Relaxed structures: Fe3O4

In Fe3O4, one Fe atom in 12 (4-fold site) was replaced by Co or Cu. All runs used one cell of 28 atoms, in which the atoms and the lattice relaxed.

Fe3O4 (I41/amd), spin-polarized, relaxed in r2SCAN (VASP):
{"group": "I4_1/amd", "origin": 2, "cell": {"a": 5.908, "c": 8.353}, "sites": [["Fe", "4b", 0, 0.25, 0.375], ["Fe", "8c", 0, 0, 0], ["O", "16h", 0, 0.0085, 0.7558]]}

Fe3O4 (started in I41/amd), spin-polarized, relaxed in PBEsol (VASP):
{"group": "Fd-3m", "origin": 2, "cell": {"a": 8.267}, "sites": [["Fe", "8b", 0.125, 0.125, 0.625], ["Fe", "16c", 0, 0, 0], ["O", "32e", 0.0046, 0.0046, 0.2454]]}

Co substituting for Fe (4-fold site) in Fe3O4 (I41/amd), 1 in 12, spin-polarized, relaxed in r2SCAN (VASP):
{"group": "P-4m2", "cell": {"a": 5.914, "c": 8.363}, "sites": [["Co", "1d", 0, 0, 0.5], ["Fe", "1b", 0.5, 0.5, 0], ["Fe", "2g", 0, 0.5, 0.2493], ["Fe", "4j", 0, 0.2508, 0.8734], ["Fe", "4k", 0.2483, 0.5, 0.6244], ["O", "4j", 0, 0.2417, 0.1176], ["O", "4j", 0, 0.266, 0.634], ["O", "4k", 0.2413, 0.5, 0.8708], ["O", "4k", 0.2619, 0.5, 0.3784]]}

Co substituting for Fe (4-fold site) in Fe3O4 (I41/amd), 1 in 12, spin-polarized, relaxed in PBEsol (VASP):
{"group": "P-4m2", "cell": {"a": 5.826, "c": 8.255}, "sites": [["Co", "1d", 0, 0, 0.5], ["Fe", "1b", 0.5, 0.5, 0], ["Fe", "2g", 0, 0.5, 0.2498], ["Fe", "4j", 0, 0.2498, 0.874], ["Fe", "4k", 0.2491, 0.5, 0.6241], ["O", "4j", 0, 0.241, 0.1194], ["O", "4j", 0, 0.2588, 0.6294], ["O", "4k", 0.2405, 0.5, 0.8698], ["O", "4k", 0.26, 0.5, 0.3792]]}

Cu substituting for Fe (4-fold site) in Fe3O4 (I41/amd), 1 in 12, spin-polarized, relaxed in r2SCAN (VASP):
{"group": "P-4m2", "cell": {"a": 5.919, "c": 8.376}, "sites": [["Cu", "1d", 0, 0, 0.5], ["Fe", "1b", 0.5, 0.5, 0], ["Fe", "2g", 0, 0.5, 0.2517], ["Fe", "4j", 0, 0.2499, 0.8728], ["Fe", "4k", 0.2461, 0.5, 0.6249], ["O", "4j", 0, 0.2421, 0.117], ["O", "4j", 0, 0.2703, 0.6378], ["O", "4k", 0.2414, 0.5, 0.8714], ["O", "4k", 0.263, 0.5, 0.3792]]}

Cu substituting for Fe (4-fold site) in Fe3O4 (I41/amd), 1 in 12, spin-polarized, relaxed in PBEsol (VASP):
{"group": "P-4m2", "cell": {"a": 5.835, "c": 8.312}, "sites": [["Cu", "1d", 0, 0, 0.5], ["Fe", "1b", 0.5, 0.5, 0], ["Fe", "2g", 0, 0.5, 0.2507], ["Fe", "4j", 0, 0.2503, 0.8753], ["Fe", "4k", 0.2472, 0.5, 0.6254], ["O", "4j", 0, 0.2418, 0.119], ["O", "4j", 0, 0.2691, 0.6362], ["O", "4k", 0.241, 0.5, 0.8733], ["O", "4k", 0.2636, 0.5, 0.3785]]}
